Relaxed structures: GeSi2N4

Biaxial strain was applied to GeSi2N4 in the (001) plane. Positive strain is tensile. Indices refer to the conventional cell of the ordered crystal (Pm). On the hexagonal axes of the simpler crystal in which Si and Ge aren't told apart, (001) is of the type {10-10}. The atoms and the rest of the lattice relaxed, so that the only stress is the imposed one.

GeSi2N4 (Pm), -2% biaxial strain in the (001) plane, relaxed in PBE (GPAW):
{"group": "Pm", "cell": {"a": 7.654, "b": 2.935, "c": 7.886, "beta": 118.71}, "sites": [["Ge", "1a", 0.1682, 0, 0.7723], ["Ge", "1a", 0.6015, 0, 0.8291], ["N", "1a", 0.3311, 0, 0.6608], ["N", "1a", 0.3367, 0, 0.0397], ["N", "1a", 0.683, 0, 0.6429], ["N", "1a", 0.976, 0, 0.3087], ["N", "1b", 0.0104, 0.5, 0.7001], ["N", "1b", 0.3018, 0.5, 0.3316], ["N", "1b", 0.6657, 0.5, 0.3278], ["N", "1b", 0.6933, 0.5, 0.9855], ["Si", "1a", 0.237, 0, 0.4102], ["Si", "1b", 0.4082, 0.5, 0.1777], ["Si", "1b", 0.7537, 0.5, 0.5762], ["Si", "1b", 0.8334, 0.5, 0.2374]]}

GeSi2N4 (Pm), -1% biaxial strain in the (001) plane, relaxed in PBE (GPAW):
{"group": "Pm", "cell": {"a": 7.732, "b": 2.965, "c": 7.864, "beta": 119.17}, "sites": [["Ge", "1a", 0.1693, 0, 0.7713], ["Ge", "1a", 0.6, 0, 0.8284], ["N", "1a", 0.3303, 0, 0.6588], ["N", "1a", 0.3389, 0, 0.0409], ["N", "1a", 0.6882, 0, 0.6473], ["N", "1a", 0.9737, 0, 0.307], ["N", "1b", 0.0133, 0.5, 0.7004], ["N", "1b", 0.2989, 0.5, 0.329], ["N", "1b", 0.6664, 0.5, 0.3297], ["N", "1b", 0.6893, 0.5, 0.9844], ["Si", "1a", 0.2334, 0, 0.4061], ["Si", "1b", 0.4091, 0.5, 0.1785], ["Si", "1b", 0.7573, 0.5, 0.5804], ["Si", "1b", 0.8319, 0.5, 0.238]]}

GeSi2N4 (Pm), +1% biaxial strain in the (001) plane, relaxed in PBE (GPAW):
{"group": "Pm", "cell": {"a": 7.818, "b": 3.025, "c": 7.845, "beta": 119.53}, "sites": [["Ge", "1a", 0.402, 0, 0.1715], ["Ge", "1a", 0.771, 0, 0.5976], ["N", "1a", 0.0424, 0, 0.6981], ["N", "1a", 0.2996, 0, 0.343], ["N", "1a", 0.6653, 0, 0.9692], ["N", "1a", 0.6734, 0, 0.3287], ["N", "1b", 0.3172, 0.5, 0.0185], ["N", "1b", 0.3347, 0.5, 0.6677], ["N", "1b", 0.7004, 0.5, 0.6824], ["N", "1b", 0.9694, 0.5, 0.2929], ["Si", "1a", 0.8281, 0, 0.2264], ["Si", "1b", 0.176, 0.5, 0.7645], ["Si", "1b", 0.2305, 0.5, 0.4106], ["Si", "1b", 0.59, 0.5, 0.829]]}

GeSi2N4 (Pm), +2% biaxial strain in the (001) plane, relaxed in PBE (GPAW):
{"group": "Pm", "cell": {"a": 7.795, "b": 3.055, "c": 7.821, "beta": 118.66}, "sites": [["Ge", "1a", 0.4037, 0, 0.1724], ["Ge", "1a", 0.7709, 0, 0.5965], ["N", "1a", 0.0431, 0, 0.7029], ["N", "1a", 0.3, 0, 0.3449], ["N", "1a", 0.6647, 0, 0.9671], ["N", "1a", 0.6742, 0, 0.3279], ["N", "1b", 0.319, 0.5, 0.0209], ["N", "1b", 0.3337, 0.5, 0.6683], ["N", "1b", 0.6987, 0.5, 0.6793], ["N", "1b", 0.9692, 0.5, 0.2899], ["Si", "1a", 0.8285, 0, 0.223], ["Si", "1b", 0.1757, 0.5, 0.7681], ["Si", "1b", 0.2302, 0.5, 0.4112], ["Si", "1b", 0.5883, 0.5, 0.8276]]}

GeSi2N4 (Pm), +2% biaxial strain in the (001) plane, other dimensions held, relaxed in PBE (GPAW):
{"group": "Pm", "cell": {"a": 7.88, "b": 3.055, "c": 7.911, "beta": 119.41}, "sites": [["Ge", "1a", 0.402, 0, 0.1729], ["Ge", "1a", 0.7725, 0, 0.5974], ["N", "1a", 0.0443, 0, 0.701], ["N", "1a", 0.2974, 0, 0.3427], ["N", "1a", 0.6656, 0, 0.9675], ["N", "1a", 0.6733, 0, 0.3285], ["N", "1b", 0.3188, 0.5, 0.0203], ["N", "1b", 0.3346, 0.5, 0.6678], ["N", "1b", 0.7004, 0.5, 0.6805], ["N", "1b", 0.9679, 0.5, 0.2921], ["Si", "1a", 0.8266, 0, 0.2247], ["Si", "1b", 0.1778, 0.5, 0.7669], ["Si", "1b", 0.2287, 0.5, 0.4105], ["Si", "1b", 0.5902, 0.5, 0.8271]]}
